Computed properties of MnZn3Te4 (P-42m)

The starting structure is a calculated one, made by putting other elements into a structure from the Materials Project or the Crystallography Open Database and relaxing it with the learned potential PET-OMat.

The geometry is from HSE06 (our DFT code, 420 eV cutoff) under symmetry constraints. Values from r2SCAN (our DFT code) follow a separate relaxation.

Computing times, on virtual CPUs of a shared AMD EPYC server
Method | k-points | One run
HSE06 (our DFT code) | 2×2×1 | 46 s on 2 CPUs
r2SCAN (our DFT code) | 5×5×2 | 2 min on 2 CPUs
r2SCAN+rVV10 (our DFT code) | 5×5×2 | 61 s on 2 CPUs
revM11 (VASP) | 3×3×1 | not given
PBEsol+DMFT (w2dynamics) | 6×6×6 | not given
One run is the wall time to compute the 16-atom cell from scratch, at fixed geometry with those k-points, plus any analysis of its bands, orbitals and charges, which differs between methods. Semilocal runs correct the energies, forces and stresses of HSE06 (our DFT code) for a coarse k-mesh, and a single run's time leaves them out. DMFT's k-points and times are for primitive cells, which can have fewer atoms, and one run covers its bands and all the iterations of its loop.

To within 0.02 Å, the relaxed crystal has the higher symmetry P-43m. In a test of crystals so near a higher symmetry, about one in twenty had stopped over 1 meV per atom short of its minimum. Spin-orbit coupling is left out of the properties listed below, though the crystal holds Te. The formation energy's elemental references include antiferromagnetic fcc Mn. The HSE06 k-mesh is coarse, which can put its gap about 0.1 eV off. Bulk MnZn3Te4 was computed with one antiparallel order, which can lower its symmetry. At its relaxed geometry under PBEsol, the parallel order ends about 35 meV per magnetic atom higher, and no other order was tried.

Property | Method and value
Band gap (eV) | HSE06 gives 2.26, r2SCAN gives 1.75
Formation energy (eV/atom) | HSE06 gives −0.639, r2SCAN gives −0.566
Volume per atom (Å³) | HSE06 gives 29.91, r2SCAN gives 29.33

In HSE06 the gap is direct. revM11 typically makes a semiconductor's gap 4.3 eV too wide. The hybrid revM11 in the program VASP disagrees on the band gap, giving 6.48 eV. PBEsol in our DFT code disagrees on the formation energy, giving −0.277 eV/atom. Dynamical mean-field theory (PBEsol+DMFT in w2dynamics; U = 6 eV and J = 0.76 eV on Mn d; a static U of 2 eV on Te p) describes the paramagnet at 600 K. Such results depend on U and J, and a gap is typically 0.6 eV off. The paramagnet is an insulator, whose gap is set by a wide band with few states. It has a gap of about 1.5 eV and unscreened d moments of up to 4.8 μB.

At 0 K, HSE06 finds no imaginary vibration at the zone centre.

The crystal is tetragonal (P-42m). Its 16-atom cell in POSCAR format:
MnZn3Te4
1.0
-4.3904 0 4.3904
-4.3904 0 -4.3904
0 -12.413 0
Mn Zn Te
2 6 8
Direct
0 0 0
0 0 0.5
0 0.5 0.25
0.5 0 0.25
0.5 0.5 0
0 0.5 0.75
0.5 0 0.75
0.5 0.5 0.5
0.2548 0.2548 0.1274
0.2548 0.7452 0.3726
0.7452 0.7452 0.1274
0.7452 0.2548 0.3726
0.2548 0.2548 0.6274
0.2548 0.7452 0.8726
0.7452 0.7452 0.6274
0.7452 0.2548 0.8726